Relaxed structures: Mg3Zn2O5

In Mg3Zn2O5, one Zn atom in 6 was replaced by Cu or Ga. All runs used one cell of 30 atoms, in which the atoms and the lattice relaxed.

Cu substituting for Zn in Mg3Zn2O5 (C2/m), 1 in 6, spin-polarized, relaxed in PBE (VASP):
30
Lattice="5.0237 -4.5691 -0.0309 5.0237 4.5691 -0.0309 -3.6934 0 6.4351" pbc="T T T"
Mg 5.035 -3.049 -0.015
Mg 5.035 3.049 -0.015
O 3.714 -1.554 0.601
O 8.717 0 0.605
O 3.714 1.554 0.601
Zn 7.282 -1.535 1.228
Zn 7.282 1.535 1.228
Cu 2.257 0 1.262
O 5.88 0 1.899
O 0.834 -1.556 1.954
O 0.834 1.556 1.954
Mg 4.53 -1.518 2.54
Mg 4.53 1.518 2.54
Mg -0.476 0 2.585
O 3.136 0 3.1
O 3.174 -3.05 3.206
O 3.174 3.05 3.206
Mg 1.802 -1.529 3.807
Mg 6.836 0 3.779
Mg 1.802 1.529 3.807
O 5.495 -1.495 4.437
O 5.495 1.495 4.437
O 0.474 0 4.462
Zn 4.103 0 5.14
Zn -0.916 -1.53 5.155
Zn -0.916 1.53 5.155
O 2.67 -1.512 5.73
O 2.67 1.512 5.73
O -2.332 0 5.862
Mg 1.322 0 6.403

Ga substituting for Zn in Mg3Zn2O5 (C2/m), 1 in 6, relaxed in PBE (VASP):
30
Lattice="5.0469 -4.579 -0.0059 5.0469 4.579 -0.0059 -3.678 0 6.4963" pbc="T T T"
O 8.773 0 0.646
O 3.685 -1.485 0.673
O 3.685 1.485 0.673
Zn 7.32 -1.501 1.273
Ga 2.275 0 1.28
Zn 7.32 1.501 1.273
O 0.898 -1.488 1.949
O 0.898 1.488 1.949
O 5.909 0 1.968
Mg 4.581 -1.528 2.619
Mg -0.486 0 2.627
Mg 4.581 1.528 2.619
O 3.213 -3.053 3.245
O 3.173 0 3.175
O 3.213 3.053 3.245
Mg 1.844 -1.53 3.887
Mg 6.89 0 3.862
Mg 1.844 1.53 3.887
O 5.556 -1.52 4.511
O 0.502 0 4.52
O 5.556 1.52 4.511
Zn -0.901 -1.539 5.187
Zn 4.143 0 5.22
Zn -0.901 1.539 5.187
O 2.689 -1.527 5.834
O 2.689 1.527 5.834
O -2.325 0 5.913
Mg 1.358 -3.046 6.484
Mg 1.379 0 6.479
Mg 1.358 3.046 6.484
